Crystal record: Y5ScAl2O2 (Amm2)

This crystal was modelled from Y3GaO (Cmcm) by replacing 16.7% of the Y by Sc in an ordered pattern, then replacing Ga by Al.

How was it computed?
We optimised the atoms and lattice with plane-wave PBEsol in our DFT code, keeping the symmetry. For comparison we relaxed it with the hybrid HSE06 (our DFT code) and the machine-learned potential MACE-MPA-0.

Computing times, on virtual CPUs of a shared AMD EPYC server
Method | k-points | One run
PBEsol (our DFT code) | 9×9×4 | 92 s on 1 CPU
r2SCAN (VASP) | 9×9×4 | not given
HISS (our DFT code) | 5×5×2 | 63 s on 2 CPUs
HSE06 (our DFT code) | 9×9×4 | 90 s on 8 CPUs
MACE-MPA-0 | n/a | under 1 s on 1 CPU
One run is the wall time to compute the 10-atom cell from scratch, at fixed geometry with those k-points, plus any analysis of its bands, orbitals and charges, which differs between methods.

HSE06 tends to make a metal's bands too wide and its moments too large, so a GGA is often nearer to measurement. The density of states is a broadened average over interpolated bands, and can be 20% or more from the value at the Fermi level itself.

Where are the atoms?
The crystal is orthorhombic (Amm2). Its primitive cell in extended XYZ format, in Å:
10
Lattice="-1.7731 0 6.1642 -1.7731 0 -6.1642 0 -9.2493 0" pbc="T T T"
O -1.773 -0.088 6.149
O -1.773 -4.536 6.149
Al -1.773 -2.312 -2.878
Al -1.773 -6.937 2.975
Sc -1.773 -2.312 5.581
Y -1.773 -6.937 -5.603
Y -1.773 -0.494 1.539
Y -1.773 -8.863 -1.561
Y -1.773 -5.011 -1.561
Y -1.773 -4.131 1.539

What does the calculation predict?
Property | Method and value
Formation energy (eV/atom) | PBEsol gives −1.408, HSE06 gives −1.424
Volume per atom (Å³) | PBEsol gives 20.22, HSE06 gives 20.94, MACE-MPA-0 gives 20.80
Bulk modulus (GPa) | MACE-MPA-0 gives 71
Density of states at E_F (states/eV per atom) | PBEsol gives 0.74, HSE06 gives 0.57

It has no band gap in PBEsol, and the states at the Fermi level are mainly Y d. It has none in HSE06 either.

What is known of its stability?
At 0 K, MACE-MPA-0 finds no imaginary vibration in a supercell of 40 atoms.